Relaxed structures: Ir7Co

In Ir7Co, every Ir atom was replaced by Ru or Au. Each began in the structure of Ir7Co, and the atoms and the lattice relaxed within its symmetry.

Ir7Co (Fm-3m), spin-polarized, relaxed in PBEsol:
{"group": "Fm-3m", "cell": {"a": 7.587}, "sites": [["Co", "4a", 0, 0, 0], ["Ir", "4b", 0, 0, 0.5], ["Ir", "24d", 0, 0.25, 0.25]]}

Ir7Co (Fm-3m), spin-polarized, relaxed in HSE03:
{"group": "Fm-3m", "cell": {"a": 7.63}, "sites": [["Co", "4a", 0, 0, 0], ["Ir", "4b", 0, 0, 0.5], ["Ir", "24d", 0, 0.25, 0.25]]}

Ir7Co (Fm-3m), spin-polarized, relaxed in HSE06:
{"group": "Fm-3m", "cell": {"a": 7.626}, "sites": [["Co", "4a", 0, 0, 0], ["Ir", "4b", 0, 0, 0.5], ["Ir", "24d", 0, 0.25, 0.25]]}

Ru7Co (Fm-3m), relaxed in HSE03:
{"group": "Fm-3m", "cell": {"a": 7.453}, "sites": [["Co", "4a", 0, 0, 0], ["Ru", "4b", 0, 0, 0.5], ["Ru", "24d", 0, 0.25, 0.25]]}

Ru7Co (Fm-3m), relaxed in HSE06:
{"group": "Fm-3m", "cell": {"a": 7.446}, "sites": [["Co", "4a", 0, 0, 0], ["Ru", "4b", 0, 0, 0.5], ["Ru", "24d", 0, 0.25, 0.25]]}

Au7Co (Fm-3m), spin-polarized, not the ground state, relaxed in r2SCAN:
{"group": "Fm-3m", "cell": {"a": 8.166}, "sites": [["Au", "4b", 0, 0, 0.5], ["Au", "24d", 0, 0.25, 0.25], ["Co", "4a", 0, 0, 0]]}

Au7Co (Fm-3m), spin-polarized, not the ground state, relaxed in HSE03:
{"group": "Fm-3m", "cell": {"a": 8.187}, "sites": [["Au", "4b", 0, 0, 0.5], ["Au", "24d", 0, 0.25, 0.25], ["Co", "4a", 0, 0, 0]]}

Au7Co (Fm-3m), held on the lattice of Ir7Co, spin-polarized, relaxed in r2SCAN:
{"group": "Fm-3m", "cell": {"a": 7.641}, "sites": [["Au", "4b", 0, 0, 0.5], ["Au", "24d", 0, 0.25, 0.25], ["Co", "4a", 0, 0, 0]]}

Au7Co (Fm-3m), held on the lattice of Ir7Co, spin-polarized, relaxed in PBEsol:
{"group": "Fm-3m", "cell": {"a": 7.587}, "sites": [["Au", "4b", 0, 0, 0.5], ["Au", "24d", 0, 0.25, 0.25], ["Co", "4a", 0, 0, 0]]}

Au7Co (Fm-3m), held on the lattice of Ir7Co, spin-polarized, relaxed in HSE03:
{"group": "Fm-3m", "cell": {"a": 7.63}, "sites": [["Au", "4b", 0, 0, 0.5], ["Au", "24d", 0, 0.25, 0.25], ["Co", "4a", 0, 0, 0]]}

Au7Co (Fm-3m), held on the lattice of Ir7Co, spin-polarized, relaxed in HSE06:
{"group": "Fm-3m", "cell": {"a": 7.626}, "sites": [["Au", "4b", 0, 0, 0.5], ["Au", "24d", 0, 0.25, 0.25], ["Co", "4a", 0, 0, 0]]}
